Relaxed structures: Ga5P3As2

Films of Ga5P3As2 were cut with (010) or (100) faces. Each has the bulk's composition, and bare surfaces. Indices refer to the conventional cell of the ordered crystal (Imm2). On the cubic axes of the simpler crystal in which P and As aren't told apart, (010) is of the type {110} and (100) is of the type {110}. The in-plane lattice was held at the bulk's, and all atoms relaxed.

Ga5P3As2 (Imm2), relaxed in HSE06:
{"group": "Imm2", "cell": {"a": 3.927, "b": 19.633, "c": 5.545}, "sites": [["As", "4d", 0, 0.3014, 0.7499], ["Ga", "2a", 0, 0, 0.006], ["Ga", "4d", 0, 0.1966, 0.9904], ["Ga", "4d", 0, 0.4032, 0.0064], ["P", "2b", 0, 0.5, 0.7508], ["P", "4d", 0, 0.0971, 0.7499]]}

The (010) surface of Ga5P3As2 (Imm2), 9.8 Å film, relaxed in HSE06:
10
Lattice="5.5448 0 0 0 3.9267 0 0 0 20.7627" pbc="T T F"
As 4.221 0 6.239
Ga 3.014 1.963 6.937
Ga 5.441 0 8.406
P 1.263 1.963 8.476
P 4.079 0 10.381
Ga 2.697 1.963 10.381
P 1.263 1.963 12.287
Ga 5.441 0 12.356
Ga 3.014 1.963 13.825
As 4.221 0 14.524

The (010) surface of Ga5P3As2 (Imm2), 9.8 Å film, relaxed in PBEsol:
10
Lattice="5.5176 0 0 0 3.9098 0 0 0 20.7627" pbc="T T F"
As 4.211 0 6.251
Ga 3.009 1.955 6.97
Ga 5.407 0 8.42
P 1.249 1.955 8.486
P 4.053 0 10.381
Ga 2.68 1.955 10.381
Ga 5.407 0 12.343
P 1.249 1.955 12.277
Ga 3.009 1.955 13.793
As 4.211 0 14.512

The (010) surface of Ga5P3As2 (Imm2), 9.8 Å film, relaxed in r2SCAN:
10
Lattice="5.5352 0 0 0 3.9174 0 0 0 20.7627" pbc="T T F"
As 4.213 0 6.252
Ga 3.01 1.959 6.946
Ga 5.432 0 8.414
P 1.261 1.959 8.478
P 4.07 0 10.381
Ga 2.691 1.959 10.381
Ga 5.432 0 12.349
P 1.261 1.959 12.285
Ga 3.01 1.959 13.817
As 4.213 0 14.511

The (100) surface of Ga5P3As2 (Imm2), 7.8 Å film, relaxed in HSE06:
40
Lattice="5.5448 0 0 0 19.6318 0 0 0 18.865" pbc="T T F"
As 1.357 3.903 6.168
As 1.357 15.729 6.168
P 1.397 0 6.334
P 1.381 7.912 6.325
P 1.381 11.72 6.325
Ga 2.543 1.931 6.949
Ga 2.47 5.937 6.907
Ga 2.47 13.694 6.907
Ga 2.543 17.701 6.949
Ga 2.553 9.816 6.974
Ga 0.142 0 8.344
Ga 0.107 3.871 8.304
Ga 0.107 15.761 8.304
Ga 0.164 7.905 8.359
Ga 0.164 11.727 8.359
P 4.291 1.929 8.494
As 4.284 5.905 8.496
P 4.297 9.816 8.52
As 4.284 13.727 8.496
P 4.291 17.703 8.494
P 1.525 0 10.345
As 1.512 3.911 10.369
P 1.519 7.887 10.371
P 1.519 11.744 10.371
As 1.512 15.721 10.369
Ga 2.937 1.911 10.506
Ga 2.915 9.816 10.521
Ga 2.937 17.721 10.506
Ga 2.88 5.945 10.561
Ga 2.88 13.687 10.561
Ga 5.326 0 11.891
Ga 5.316 7.885 11.916
Ga 5.316 11.746 11.916
Ga 5.242 3.879 11.958
Ga 5.242 15.753 11.958
P 4.153 1.904 12.54
P 4.17 9.816 12.531
P 4.153 17.728 12.54
As 4.129 5.913 12.697
As 4.129 13.719 12.697

The (100) surface of Ga5P3As2 (Imm2), 7.8 Å film, relaxed in PBEsol:
40
Lattice="5.5176 0 0 0 19.5434 0 0 0 18.865" pbc="T T F"
As 1.343 3.884 6.171
As 1.343 15.659 6.171
P 1.381 0 6.338
P 1.365 7.879 6.326
P 1.365 11.665 6.326
Ga 2.447 5.911 6.929
Ga 2.447 13.632 6.929
Ga 2.524 1.922 6.974
Ga 2.536 9.772 6.996
Ga 2.524 17.622 6.974
Ga 0.116 3.851 8.311
Ga 0.116 15.693 8.311
Ga 0.149 0 8.353
Ga 0.173 7.871 8.366
Ga 0.173 11.673 8.366
P 4.277 1.919 8.501
As 4.27 5.878 8.499
P 4.283 9.772 8.527
As 4.27 13.666 8.499
P 4.277 17.625 8.501
P 1.525 0 10.338
As 1.512 3.894 10.366
P 1.519 7.853 10.364
P 1.519 11.691 10.364
As 1.512 15.65 10.366
Ga 2.932 1.901 10.499
Ga 2.908 9.772 10.512
Ga 2.932 17.642 10.499
Ga 2.875 5.921 10.554
Ga 2.875 13.622 10.554
Ga 5.295 0 11.869
Ga 5.206 3.861 11.936
Ga 5.283 7.85 11.891
Ga 5.283 11.693 11.891
Ga 5.206 15.683 11.936
P 4.124 1.893 12.539
P 4.14 9.772 12.527
P 4.124 17.651 12.539
As 4.102 5.888 12.694
As 4.102 13.656 12.694

The (100) surface of Ga5P3As2 (Imm2), 7.8 Å film, relaxed in r2SCAN:
40
Lattice="5.5352 0 0 0 19.5626 0 0 0 18.865" pbc="T T F"
As 1.354 3.889 6.179
As 1.354 15.673 6.179
P 1.393 0 6.345
P 1.377 7.883 6.334
P 1.377 11.68 6.334
Ga 2.466 5.916 6.91
Ga 2.466 13.647 6.91
Ga 2.539 1.924 6.953
Ga 2.549 9.781 6.976
Ga 2.539 17.638 6.953
Ga 0.109 3.857 8.313
Ga 0.109 15.705 8.313
Ga 0.142 0 8.352
Ga 0.164 7.877 8.364
Ga 0.164 11.686 8.364
P 4.284 1.923 8.493
As 4.277 5.884 8.491
P 4.289 9.781 8.516
As 4.277 13.679 8.491
P 4.284 17.64 8.493
P 1.522 0 10.349
As 1.509 3.898 10.374
P 1.516 7.859 10.372
P 1.516 11.704 10.372
As 1.509 15.665 10.374
Ga 2.932 1.904 10.501
Ga 2.91 9.781 10.513
Ga 2.932 17.658 10.501
Ga 2.877 5.924 10.552
Ga 2.877 13.639 10.552
Ga 5.316 0 11.889
Ga 5.307 7.857 11.912
Ga 5.307 11.705 11.912
Ga 5.234 3.866 11.955
Ga 5.234 15.697 11.955
P 4.145 1.898 12.531
P 4.161 9.781 12.52
P 4.145 17.664 12.531
As 4.121 5.892 12.686
As 4.121 13.671 12.686
